Relaxed structures: Cd2Zn2Se3Te

In Cd2Zn2Se3Te, one Cd atom in 8 (site 1 of 2) was replaced by Cu or In. All runs used one cell of 32 atoms, in which the atoms and the lattice relaxed.

Cd2Zn2Se3Te (R3m), relaxed in r2SCAN:
{"group": "R3m", "cell": {"a": 4.249, "c": 41.795}, "sites": [["Cd", "3a", 0, 0, 0.7511], ["Cd", "3a", 0, 0, 0.9981], ["Se", "3a", 0, 0, 0.4406], ["Se", "3a", 0, 0, 0.6878], ["Se", "3a", 0, 0, 0.9346], ["Te", "3a", 0, 0, 0.1877], ["Zn", "3a", 0, 0, 0.251], ["Zn", "3a", 0, 0, 0.4991]]}

Cd2Zn2Se3Te (R3m), relaxed in PBEsol:
{"group": "R3m", "cell": {"a": 4.218, "c": 41.449}, "sites": [["Cd", "3a", 0, 0, 0.751], ["Cd", "3a", 0, 0, 0.9981], ["Se", "3a", 0, 0, 0.4405], ["Se", "3a", 0, 0, 0.6878], ["Se", "3a", 0, 0, 0.9346], ["Te", "3a", 0, 0, 0.1878], ["Zn", "3a", 0, 0, 0.2511], ["Zn", "3a", 0, 0, 0.4991]]}

Cd2Zn2Se3Te (R3m), relaxed in HISS:
{"group": "R3m", "cell": {"a": 4.239, "c": 41.679}, "sites": [["Cd", "3a", 0, 0, 0.0017], ["Cd", "3a", 0, 0, 0.249], ["Se", "3a", 0, 0, 0.0651], ["Se", "3a", 0, 0, 0.3122], ["Se", "3a", 0, 0, 0.5597], ["Te", "3a", 0, 0, 0.8123], ["Zn", "3a", 0, 0, 0.5011], ["Zn", "3a", 0, 0, 0.7489]]}

Cu substituting for Cd (site 1 of 2) in Cd2Zn2Se3Te (R3m), 1 in 8, spin-polarized, relaxed in r2SCAN:
{"group": "R3m", "cell": {"a": 8.409, "c": 41.713}, "sites": [["Cd", "3a", 0, 0, 0.751], ["Cd", "9b", 0.0015, 0.5008, 0.7486], ["Cd", "9b", 0.005, 0.5025, 0.9989], ["Cu", "3a", 0, 0, 0.9976], ["Se", "3a", 0, 0, 0.4395], ["Se", "3a", 0, 0, 0.6881], ["Se", "3a", 0, 0, 0.9388], ["Se", "9b", 0, 0.5, 0.9352], ["Se", "9b", 0.0237, 0.5118, 0.6858], ["Se", "9b", 0.1676, 0.3352, 0.7739], ["Te", "3a", 0, 0, 0.1884], ["Te", "9b", 0.1667, 0.3334, 0.5219], ["Zn", "3a", 0, 0, 0.252], ["Zn", "3a", 0, 0, 0.4981], ["Zn", "9b", 0.0001, 0.5, 0.4986], ["Zn", "9b", 0.1697, 0.3395, 0.586]]}

Cu substituting for Cd (site 1 of 2) in Cd2Zn2Se3Te (R3m), 1 in 8, spin-polarized, relaxed in PBEsol:
{"group": "R3m", "cell": {"a": 8.345, "c": 41.347}, "sites": [["Cd", "3a", 0, 0, 0.2493], ["Cd", "9b", 0.1672, 0.3344, 0.5849], ["Cd", "9b", 0.1699, 0.3397, 0.3342], ["Cu", "3a", 0, 0, 0.0024], ["Se", "3a", 0, 0, 0.0608], ["Se", "3a", 0, 0, 0.3122], ["Se", "3a", 0, 0, 0.5606], ["Se", "9b", 0.0001, 0.5, 0.0647], ["Se", "9b", 0.0019, 0.501, 0.5597], ["Se", "9b", 0.1792, 0.3583, 0.6478], ["Te", "3a", 0, 0, 0.8115], ["Te", "9b", 0.0002, 0.5001, 0.8113], ["Zn", "3a", 0, 0, 0.5019], ["Zn", "3a", 0, 0, 0.7477], ["Zn", "9b", 0.0065, 0.5032, 0.7471], ["Zn", "9b", 0.1667, 0.3335, 0.8348]]}

Cu substituting for Cd (site 1 of 2) in Cd2Zn2Se3Te (R3m), 1 in 8, spin-polarized, relaxed in HISS:
{"group": "R3m", "cell": {"a": 8.384, "c": 41.679}, "sites": [["Cd", "3a", 0, 0, 0.2494], ["Cd", "9b", 0.1672, 0.3344, 0.5848], ["Cd", "9b", 0.1693, 0.3385, 0.3342], ["Cu", "3a", 0, 0, 0.002], ["Se", "3a", 0, 0, 0.0615], ["Se", "3a", 0, 0, 0.3121], ["Se", "3a", 0, 0, 0.5607], ["Se", "9b", 0.0001, 0.5, 0.0646], ["Se", "9b", 0.0015, 0.5008, 0.5599], ["Se", "9b", 0.1767, 0.3534, 0.6473], ["Te", "3a", 0, 0, 0.8116], ["Te", "9b", 0, 0.5, 0.8114], ["Zn", "3a", 0, 0, 0.5023], ["Zn", "3a", 0, 0, 0.7477], ["Zn", "9b", 0.0067, 0.5033, 0.747], ["Zn", "9b", 0.1668, 0.3336, 0.8352]]}

In substituting for Cd (site 1 of 2) in Cd2Zn2Se3Te (R3m), 1 in 8, relaxed in r2SCAN:
{"group": "R3m", "cell": {"a": 8.535, "c": 41.92}, "sites": [["Cd", "3a", 0, 0, 0.7514], ["Cd", "9b", 0.167, 0.334, 0.0853], ["Cd", "9b", 0.1682, 0.3363, 0.3306], ["In", "3a", 0, 0, 0.9984], ["Se", "3a", 0, 0, 0.441], ["Se", "3a", 0, 0, 0.6879], ["Se", "3a", 0, 0, 0.934], ["Se", "9b", 0, 0.5, 0.9342], ["Se", "9b", 0.0004, 0.5002, 0.4406], ["Se", "9b", 0.1684, 0.3367, 0.0214], ["Te", "3a", 0, 0, 0.1875], ["Te", "9b", 0.1669, 0.3337, 0.521], ["Zn", "3a", 0, 0, 0.2509], ["Zn", "3a", 0, 0, 0.4995], ["Zn", "9b", 0.003, 0.5015, 0.2508], ["Zn", "9b", 0.1667, 0.3334, 0.8325]]}

In substituting for Cd (site 1 of 2) in Cd2Zn2Se3Te (R3m), 1 in 8, relaxed in PBEsol:
{"group": "R3m", "cell": {"a": 8.472, "c": 41.568}, "sites": [["Cd", "3a", 0, 0, 0.2486], ["Cd", "9b", 0.0005, 0.5003, 0.2481], ["Cd", "9b", 0.0034, 0.5017, 0.0028], ["In", "3a", 0, 0, 0.0015], ["Se", "3a", 0, 0, 0.0659], ["Se", "3a", 0, 0, 0.3121], ["Se", "3a", 0, 0, 0.5591], ["Se", "9b", 0.0042, 0.5021, 0.312], ["Se", "9b", 0.1667, 0.3334, 0.3992], ["Se", "9b", 0.1669, 0.3337, 0.8928], ["Te", "3a", 0, 0, 0.8124], ["Te", "9b", 0.0005, 0.5002, 0.8123], ["Zn", "3a", 0, 0, 0.5005], ["Zn", "3a", 0, 0, 0.7489], ["Zn", "9b", 0, 0.5, 0.5008], ["Zn", "9b", 0.1681, 0.3361, 0.0823]]}
